Relaxed structures: Ag2S

In Ag2S, one Ag atom in 16 (3-fold site) was replaced by Zn, Cd or Au. All runs used one cell of 24 atoms, in which the atoms and the lattice relaxed.

Zn substituting for Ag (3-fold site) in Ag2S (Cmcm), 1 in 16, relaxed in PBEsol (VASP):
{"group": "Fmm2", "cell": {"a": 9.436, "b": 14.145, "c": 13.53}, "sites": [["Ag", "4a", 0, 0, 0.0538], ["Ag", "8b", 0.25, 0.25, 0.44], ["Ag", "8c", 0, 0.1207, 0.8775], ["Ag", "8c", 0, 0.1281, 0.3676], ["Ag", "8c", 0, 0.2402, 0.6889], ["Ag", "8d", 0.2497, 0, 0.3152], ["Ag", "16e", 0.2382, 0.1267, 0.1254], ["S", "4a", 0, 0, 0.2487], ["S", "4a", 0, 0, 0.7486], ["S", "8b", 0.25, 0.25, 0.2469], ["S", "8c", 0, 0.2488, 0.4938], ["S", "8d", 0.2287, 0, 0.5085], ["Zn", "4a", 0, 0, 0.5706]]}

Cd substituting for Ag (3-fold site) in Ag2S (Cmcm), 1 in 16, relaxed in PBEsol (VASP):
{"group": "Fmm2", "cell": {"a": 9.594, "b": 13.967, "c": 13.591}, "sites": [["Ag", "4a", 0, 0, 0.193], ["Ag", "8b", 0.25, 0.25, 0.3075], ["Ag", "8c", 0, 0.127, 0.3727], ["Ag", "8c", 0, 0.1282, 0.8809], ["Ag", "8c", 0, 0.2426, 0.5574], ["Ag", "8d", 0.2485, 0, 0.9419], ["Ag", "16e", 0.2399, 0.127, 0.1258], ["Cd", "4a", 0, 0, 0.6882], ["S", "4a", 0, 0, 0.4933], ["S", "4a", 0, 0, 0.999], ["S", "8b", 0.25, 0.25, 0.0021], ["S", "8c", 0, 0.2457, 0.752], ["S", "8d", 0.2469, 0, 0.2472]]}

Au substituting for Ag (3-fold site) in Ag2S (Cmcm), 1 in 16, relaxed in PBEsol (VASP):
{"group": "Fmm2", "cell": {"a": 9.012, "b": 14.739, "c": 14.55}, "sites": [["Ag", "4a", 0, 0, 0.3607], ["Ag", "8b", 0.25, 0.25, 0.1577], ["Ag", "8c", 0, 0.1235, 0.1196], ["Ag", "8c", 0, 0.1251, 0.635], ["Ag", "8c", 0, 0.2408, 0.4078], ["Ag", "8d", 0.2447, 0, 0.0894], ["Ag", "16e", 0.242, 0.1228, 0.8785], ["Au", "4a", 0, 0, 0.8002], ["S", "4a", 0, 0, 0.0135], ["S", "4a", 0, 0, 0.5314], ["S", "8b", 0.25, 0.25, 0.4793], ["S", "8c", 0, 0.2426, 0.2294], ["S", "8d", 0.2429, 0, 0.2719]]}
